Computed properties of KLi2IrH6 (P-3m1)

This crystal was built from NaLi2IrH6 (P-3m1) by replacing Na by K.

How was it computed?
Structure relaxed by HSE06 in the program VASP. Relaxed separately: r2SCAN (VASP) and the machine-learned potential SevenNet-0.

Computing times, on virtual CPUs of a shared Intel Xeon server
Method | k-points | One run
HSE06 (VASP) | 6×6×4 | not given
r2SCAN (VASP) | 6×6×4 | not given
rSCAN (Quantum ESPRESSO) | 6×6×4 | 3.5 min on 2 CPUs
DSH (VASP) | 3×3×2 | not given
SevenNet-0 | n/a | under 1 s on 1 CPU
One run is the wall time to compute the 10-atom cell from scratch, at fixed geometry with those k-points, plus any analysis of its bands, orbitals and charges, which differs between methods. One run of DSH (VASP) leaves out the run for its permittivity. Semilocal runs correct the energies, forces and stresses of HSE06 (VASP) for a coarse k-mesh, and a single run's time leaves them out.

A machine-learned potential finds that this structure, once disturbed, distorts and gains at least 37 meV per atom. Spin-orbit coupling is left out of the properties listed below, though the crystal holds Ir.

Where are the atoms?
The crystal is trigonal (P-3m1). Its primitive cell in extended XYZ format, in Å:
10
Lattice="4.8403 0 0 -2.4202 4.1919 0 0 0 6.601" pbc="T T T"
H -1.268 3.527 4.306
H 3.688 0.665 2.295
H 0 1.33 4.306
H 2.42 2.862 2.295
H 1.268 3.527 4.306
H 1.152 0.665 2.295
Li 0 2.795 3.069
Li 2.42 1.397 3.532
K 0 0 0
Ir 0 0 3.3

Li has 3 H at 1.92 Å.

What does the calculation predict?
Property | HSE06 | r2SCAN | SevenNet-0
Band gap (eV) | 3.81 | 3.09 | n/a
Formation energy (eV/atom) | −0.492 | −0.486 | −0.484
Volume per atom (Å³) | 13.39 | 13.48 | 14.34
Bulk modulus (GPa) | n/a | n/a | 19
Harmonic-mean electron mass (m_e) | n/a | 0.571 | n/a
Shear modulus (GPa) | n/a | n/a | 9

In HSE06 the gap is direct; the valence edge is mainly H s and Ir p; the conduction edge is mainly Ir s and K s. The hybrid DSH in the program VASP disagrees on the band gap, giving 5.25 eV.

What is known of its stability?
At 0 K, PBEsol in the program Quantum ESPRESSO finds it unstable, with imaginary vibration at the zone centre (down to 338i cm⁻¹).